Computed properties of BaLa2Ga3 (P4/mmm)

This crystal was modelled from CaLa2Ga3 (P4/mmm) by replacing Ca by Ba.

How was it computed?
r2SCAN: meta-GGA DFT (our DFT code), gave the structure
HSE06: hybrid DFT (our DFT code), relaxed for itself
PBEsol: plane-wave DFT (our DFT code), relaxed for itself
MACE-MPA-0: machine-learned potential, relaxed for itself

Computing times, on virtual CPUs of a shared AMD EPYC server
Method | k-points | One run
r2SCAN (our DFT code) | 10×10×3 | 53 s on 1 CPU
r2SCAN (VASP) | 10×10×3 | not given
PBEsol (our DFT code) | 10×10×3 | 40 s on 1 CPU
r2SCAN+SOC (our DFT code) | 10×10×3 | 82 s on 1 CPU
OFR2 (VASP) | 10×10×3 | not given
HSE06 (our DFT code) | 8×8×3 | 55 s on 4 CPUs
MACE-MPA-0 | n/a | under 1 s on 1 CPU
One run is the wall time to compute the 6-atom cell from scratch, at fixed geometry with those k-points, plus any analysis of its bands, orbitals and charges, which differs between methods.

HSE06 tends to make a metal's bands too wide and its moments too large, so a GGA is often nearer to measurement. The density of states is a broadened average over interpolated bands, and can be 20% or more from the value at the Fermi level itself.

Where are the atoms?
The crystal is tetragonal, P4/mmm (No. 123), with a = 3.872 Å, c = 11.615 Å. Its sites are Ba 1a (0, 0, 0); Ga 1d (1/2, 1/2, 1/2), 2h (1/2, 1/2, 0.1954); La 2g (0, 0, 0.3395).

What does the calculation predict?
Property | r2SCAN | HSE06 | PBEsol | MACE-MPA-0
Formation energy (eV/atom) | −0.532 | −0.519 | −0.475 | −0.479
Volume per atom (Å³) | 29.03 | 29.10 | 27.47 | 28.82
Bulk modulus (GPa) | n/a | 43 | 45 | 37
Density of states at E_F (states/eV per atom) | 0.64 | 0.50 | 0.78 | n/a
Shear modulus (GPa) | n/a | 26 | 24 | 19
Debye temperature from elasticity (K) | n/a | 223 | 216 | 192
Highest phonon at Γ (cm⁻¹) | 123 | 129 | 123 | 117

It has no band gap in r2SCAN, and the states at the Fermi level are mainly Ga p and La d. It has none in HSE06 either. BLYP in the program VASP disagrees on the volume per atom, giving 31.15 Å³.

What is known of its stability?
At 0 K, r2SCAN finds no imaginary vibration at the zone centre, though MACE-MPA-0 finds it unstable, with imaginary vibration in a supercell of 24 atoms (down to 35i cm⁻¹).